Relaxed structures: HfRhCoGa

In HfRhCoGa, a fraction x of the Rh atoms was replaced by Ir. Every composition used one cell of 16 atoms with 4 of these sites, and the atoms and the lattice relaxed.

Hf2IrRhCo2Ga2 (P-4m2), spin-polarized, relaxed in PBEsol (VASP):
{"group": "P-4m2", "cell": {"a": 4.318, "c": 6.142}, "sites": [["Co", "1a", 0, 0, 0], ["Co", "1c", 0.5, 0.5, 0.5], ["Ga", "2g", 0, 0.5, 0.7491], ["Hf", "2g", 0, 0.5, 0.2522], ["Ir", "1b", 0.5, 0.5, 0], ["Rh", "1d", 0, 0, 0.5]]}

HfIrCoGa (F-43m), spin-polarized, relaxed in PBEsol (VASP):
{"group": "F-43m", "cell": {"a": 6.14}, "sites": [["Co", "4d", 0.25, 0.25, 0.75], ["Ga", "4b", 0, 0, 0.5], ["Hf", "4a", 0, 0, 0], ["Ir", "4c", 0.25, 0.25, 0.25]]}
